Relaxed structures: ZrFe6Ge6

Biaxial strain was applied to ZrFe6Ge6 in the (11-20) plane. Positive strain is tensile. The atoms and the rest of the lattice relaxed, so that the only stress is the imposed one.

ZrFe6Ge6 (P6/mmm), spin-polarized, relaxed in r2SCAN (VASP):
{"group": "P6/mmm", "cell": {"a": 5.064, "c": 8.16}, "sites": [["Fe", "6i", 0, 0.5, 0.2496], ["Ge", "2c", "1/3", "2/3", 0], ["Ge", "2d", "1/3", "2/3", 0.5], ["Ge", "2e", 0, 0, 0.343], ["Zr", "1a", 0, 0, 0]]}

ZrFe6Ge6 (P6/mmm), -2.4% biaxial strain in the (11-20) plane, spin-polarized, relaxed in r2SCAN (VASP):
{"group": "Cmmm", "cell": {"a": 5.132, "b": 8.561, "c": 7.965}, "sites": [["Fe", "4l", 0, 0.5, 0.2502], ["Fe", "8m", 0.25, 0.25, 0.2494], ["Ge", "4i", 0, 0.3333, 0], ["Ge", "4j", 0, 0.3323, 0.5], ["Ge", "4k", 0, 0, 0.3434], ["Zr", "2a", 0, 0, 0]]}

ZrFe6Ge6 (P6/mmm), -2.4% biaxial strain in the (11-20) plane, spin-polarized, relaxed in PBEsol (VASP):
{"group": "Cmmm", "cell": {"a": 5.083, "b": 8.388, "c": 7.749}, "sites": [["Fe", "4l", 0, 0.5, 0.2502], ["Fe", "8m", 0.25, 0.25, 0.2489], ["Ge", "4i", 0, 0.333, 0], ["Ge", "4j", 0, 0.3296, 0.5], ["Ge", "4k", 0, 0, 0.3417], ["Zr", "2a", 0, 0, 0]]}

ZrFe6Ge6 (P6/mmm), -1.2% biaxial strain in the (11-20) plane, spin-polarized, relaxed in r2SCAN (VASP):
{"group": "Cmmm", "cell": {"a": 5.094, "b": 8.666, "c": 8.063}, "sites": [["Fe", "4l", 0, 0.5, 0.2499], ["Fe", "8m", 0.25, 0.25, 0.2496], ["Ge", "4i", 0, 0.3333, 0], ["Ge", "4j", 0, 0.333, 0.5], ["Ge", "4k", 0, 0, 0.3432], ["Zr", "2a", 0, 0, 0]]}

ZrFe6Ge6 (P6/mmm), -1.2% biaxial strain in the (11-20) plane, spin-polarized, relaxed in PBEsol (VASP):
{"group": "Cmmm", "cell": {"a": 5.013, "b": 8.491, "c": 7.844}, "sites": [["Fe", "4l", 0, 0.5, 0.2498], ["Fe", "8m", 0.25, 0.25, 0.2491], ["Ge", "4i", 0, 0.3335, 0], ["Ge", "4j", 0, 0.332, 0.5], ["Ge", "4k", 0, 0, 0.3417], ["Zr", "2a", 0, 0, 0]]}

ZrFe6Ge6 (P6/mmm), +1.2% biaxial strain in the (11-20) plane, spin-polarized, relaxed in r2SCAN (VASP):
{"group": "Cmmm", "cell": {"a": 5.037, "b": 8.877, "c": 8.259}, "sites": [["Fe", "4l", 0, 0.5, 0.2492], ["Fe", "8m", 0.25, 0.25, 0.2495], ["Ge", "4i", 0, 0.3334, 0], ["Ge", "4j", 0, 0.3336, 0.5], ["Ge", "4k", 0, 0, 0.3426], ["Zr", "2a", 0, 0, 0]]}

ZrFe6Ge6 (P6/mmm), +1.2% biaxial strain in the (11-20) plane, spin-polarized, relaxed in PBEsol (VASP):
{"group": "Cmmm", "cell": {"a": 4.919, "b": 8.697, "c": 8.035}, "sites": [["Fe", "4l", 0, 0.5, 0.2488], ["Fe", "8m", 0.25, 0.25, 0.2494], ["Ge", "4i", 0, 0.3327, 0], ["Ge", "4j", 0, 0.334, 0.5], ["Ge", "4k", 0, 0, 0.3411], ["Zr", "2a", 0, 0, 0]]}

ZrFe6Ge6 (P6/mmm), +2.4% biaxial strain in the (11-20) plane, spin-polarized, relaxed in r2SCAN (VASP):
{"group": "Cmmm", "cell": {"a": 5.011, "b": 8.982, "c": 8.356}, "sites": [["Fe", "4l", 0, 0.5, 0.2488], ["Fe", "8m", 0.25, 0.25, 0.2494], ["Ge", "4i", 0, 0.3335, 0], ["Ge", "4j", 0, 0.3338, 0.5], ["Ge", "4k", 0, 0, 0.3423], ["Zr", "2a", 0, 0, 0]]}

ZrFe6Ge6 (P6/mmm), +2.4% biaxial strain in the (11-20) plane, spin-polarized, relaxed in PBEsol (VASP):
{"group": "Cmmm", "cell": {"a": 4.887, "b": 8.8, "c": 8.13}, "sites": [["Fe", "4l", 0, 0.5, 0.2482], ["Fe", "8m", 0.25, 0.25, 0.2495], ["Ge", "4i", 0, 0.3319, 0], ["Ge", "4j", 0, 0.3341, 0.5], ["Ge", "4k", 0, 0, 0.341], ["Zr", "2a", 0, 0, 0]]}

ZrFe6Ge6 (P6/mmm), +2.4% biaxial strain in the (11-20) plane, other dimensions held, spin-polarized, relaxed in r2SCAN (VASP):
{"group": "Cmmm", "cell": {"a": 5.064, "b": 8.982, "c": 8.356}, "sites": [["Fe", "4l", 0, 0.5, 0.249], ["Fe", "8m", 0.25, 0.25, 0.2494], ["Ge", "4i", 0, 0.3335, 0], ["Ge", "4j", 0, 0.3336, 0.5], ["Ge", "4k", 0, 0, 0.3422], ["Zr", "2a", 0, 0, 0]]}

ZrFe6Ge6 (P6/mmm), +2.4% biaxial strain in the (11-20) plane, other dimensions held, spin-polarized, relaxed in PBEsol (VASP):
{"group": "Cmmm", "cell": {"a": 4.962, "b": 8.8, "c": 8.13}, "sites": [["Fe", "4l", 0, 0.5, 0.2486], ["Fe", "8m", 0.25, 0.25, 0.2493], ["Ge", "4i", 0, 0.3326, 0], ["Ge", "4j", 0, 0.3336, 0.5], ["Ge", "4k", 0, 0, 0.3414], ["Zr", "2a", 0, 0, 0]]}
